Relaxed structures: Ca4MgTe5

One point defect at a time was put into Ca4MgTe5: Ca vacancy (site 2 of 2); Te vacancy (site 1 of 3). The perfect cell has 30 atoms. Its lattice was held, and the atoms relaxed.

Ca4MgTe5 (R-3m), relaxed in r2SCAN (VASP):
{"group": "R-3m", "cell": {"a": 4.452, "c": 54.692}, "sites": [["Ca", "6c", 0, 0, 0.2008], ["Ca", "6c", 0, 0, 0.3977], ["Mg", "3a", 0, 0, 0], ["Te", "3b", 0, 0, 0.5], ["Te", "6c", 0, 0, 0.0984], ["Te", "6c", 0, 0, 0.3037]]}

Ca4MgTe5 (started in R-3m), relaxed in TM (VASP):
{"group": "C2/m", "cell": {"a": 7.638, "b": 4.41, "c": 18.26, "beta": 98.01}, "sites": [["Ca", "4i", 0.1026, 0.5, 0.8068], ["Ca", "4i", 0.2011, 0, 0.6022], ["Mg", "2a", 0, 0, 0], ["Te", "2d", 0, 0.5, 0.5], ["Te", "4i", 0.0982, 0, 0.2954], ["Te", "4i", 0.196, 0.5, 0.0885]]}

A neutral Ca vacancy (site 2 of 2) in Ca4MgTe5 (R-3m), 30-atom cell, relaxed in r2SCAN (VASP):
29
Lattice="-6.6773 -3.8552 0 6.6773 -3.8552 0 2.2258 1.2851 18.2305" pbc="T T T"
Mg 0 -7.69 0.103
Mg -2.208 -3.865 0.103
Mg 2.209 -3.865 0.103
Te -4.405 -2.597 1.58
Te 4.406 -2.596 1.58
Te 0 -2.517 1.58
Ca -2.226 -1.286 3.517
Ca 2.225 -1.285 3.517
Te -2.228 -3.854 5.358
Te 2.229 -3.853 5.357
Te 0 -0.003 5.358
Ca 2.217 -6.421 7.19
Ca 0 -2.58 7.19
Ca 4.461 -2.565 7.19
Te 0.001 -5.14 9.11
Te 4.451 -5.14 9.108
Te 2.226 -1.286 9.108
Ca -2.227 -3.854 10.972
Ca 2.227 -3.855 10.975
Ca 0 -0.001 10.972
Te -4.451 -2.574 12.856
Te -0.003 -2.568 12.856
Te 4.455 -2.568 12.857
Ca 0.008 -5.136 14.738
Ca 4.444 -5.136 14.739
Ca 2.226 -1.294 14.739
Te -2.226 -3.855 16.602
Te 2.225 -3.855 16.624
Te -0.001 0 16.602

A neutral Ca vacancy (site 2 of 2) in Ca4MgTe5 (R-3m), 30-atom cell, relaxed in PBEsol (VASP):
29
Lattice="-6.5939 -3.807 0 6.5939 -3.807 0 2.198 1.269 17.9954" pbc="T T T"
Mg -2.198 -3.807 0.099
Mg 2.198 -3.807 0.099
Mg 0 -0.001 0.099
Te -4.372 -2.551 1.593
Te 4.373 -2.551 1.593
Te 0.001 -2.511 1.593
Ca -2.197 -1.269 3.482
Ca 2.198 -1.268 3.482
Te -2.179 -3.818 5.277
Te 2.18 -3.817 5.276
Te 6.594 -3.785 5.277
Ca -4.396 -2.538 7.092
Ca 0 -2.538 7.092
Ca 4.397 -2.538 7.092
Te 0.001 -5.076 8.982
Te 4.395 -5.075 8.984
Te 2.198 -1.27 8.984
Ca -2.198 -3.807 10.826
Ca 2.197 -3.807 10.829
Ca 0 0 10.826
Te -4.395 -2.543 12.686
Te -0.004 -2.535 12.686
Te 4.399 -2.536 12.686
Ca 0.008 -5.071 14.544
Ca 4.388 -5.072 14.544
Ca 2.197 -1.278 14.544
Te -2.199 -3.807 16.39
Te 2.198 -3.807 16.411
Te -0.001 0 16.39

A neutral Ca vacancy (site 2 of 2) in Ca4MgTe5 (R-3m), 30-atom cell, relaxed in TM (VASP):
29
Lattice="-6.6149 -3.8191 0 6.6149 -3.8191 0 2.205 1.273 18.082" pbc="T T T"
Mg -2.211 -3.816 0.104
Mg 2.21 -3.816 0.101
Mg -0.001 -0.007 0.104
Te 4.4 -2.552 1.589
Te -4.398 -2.547 1.592
Te 0.005 -2.535 1.592
Ca -2.192 -1.272 3.482
Ca 2.212 -1.262 3.482
Te -2.17 -3.836 5.284
Te 2.18 -3.833 5.276
Te 6.617 -3.78 5.284
Ca -4.403 -2.544 7.114
Ca 0.006 -2.541 7.114
Ca 4.405 -2.549 7.126
Te -0.002 -5.093 9.021
Te -2.206 -1.274 9.024
Te 2.203 -1.273 9.024
Ca -2.211 -3.815 10.88
Ca 2.2 -3.822 10.881
Ca 0 -0.007 10.88
Te -4.415 -2.551 12.758
Te -0.007 -2.548 12.758
Te 4.41 -2.546 12.752
Ca -0.001 -5.093 14.632
Ca 4.401 -5.086 14.627
Ca 2.206 -1.283 14.627
Te -2.21 -3.819 16.497
Te 2.201 -3.821 16.506
Te -0.002 -0.005 16.497

A neutral Te vacancy (site 1 of 3) in Ca4MgTe5 (R-3m), 30-atom cell, relaxed in r2SCAN (VASP):
{"group": "C2/m", "cell": {"a": 7.71, "b": 13.355, "c": 18.411, "beta": 98.02}, "sites": [["Ca", "4i", 0.1017, 0, 0.8052], ["Ca", "4i", 0.2087, 0.5, 0.5996], ["Ca", "8j", 0.1019, 0.3333, 0.8057], ["Ca", "8j", 0.1954, 0.1622, 0.5995], ["Mg", "2b", 0, 0.5, 0], ["Mg", "4g", 0, 0.1666, 0], ["Te", "4h", 0, 0.3333, 0.5], ["Te", "4i", 0.0974, 0.5, 0.2976], ["Te", "4i", 0.1963, 0, 0.0896], ["Te", "8j", 0.1002, 0.1676, 0.2977], ["Te", "8j", 0.1966, 0.3335, 0.0896]]}

A neutral Te vacancy (site 1 of 3) in Ca4MgTe5 (R-3m), 30-atom cell, relaxed in PBEsol (VASP):
{"group": "C2/m", "cell": {"a": 7.614, "b": 13.188, "c": 18.174, "beta": 98.03}, "sites": [["Ca", "4i", 0.1015, 0, 0.8045], ["Ca", "4i", 0.2091, 0.5, 0.5993], ["Ca", "8j", 0.1018, 0.3333, 0.8054], ["Ca", "8j", 0.195, 0.1619, 0.5992], ["Mg", "2b", 0, 0.5, 0], ["Mg", "4g", 0, 0.1667, 0], ["Te", "4h", 0, 0.3333, 0.5], ["Te", "4i", 0.0966, 0.5, 0.298], ["Te", "4i", 0.1962, 0, 0.09], ["Te", "8j", 0.1008, 0.1681, 0.298], ["Te", "8j", 0.1968, 0.3336, 0.0899]]}

A neutral Te vacancy (site 1 of 3) in Ca4MgTe5 (R-3m), 30-atom cell, relaxed in TM (VASP):
{"group": "C2/m", "cell": {"a": 7.638, "b": 13.23, "c": 18.26, "beta": 98.01}, "sites": [["Ca", "4i", 0.1006, 0, 0.8046], ["Ca", "4i", 0.2113, 0.5, 0.5994], ["Ca", "8j", 0.1021, 0.3333, 0.8061], ["Ca", "8j", 0.1944, 0.1609, 0.5992], ["Mg", "2b", 0, 0.5, 0], ["Mg", "4g", 0, 0.1668, 0], ["Te", "4h", 0, 0.3333, 0.5], ["Te", "4i", 0.0957, 0.5, 0.2975], ["Te", "4i", 0.1959, 0, 0.0891], ["Te", "8j", 0.101, 0.1686, 0.2976], ["Te", "8j", 0.1967, 0.3337, 0.089]]}
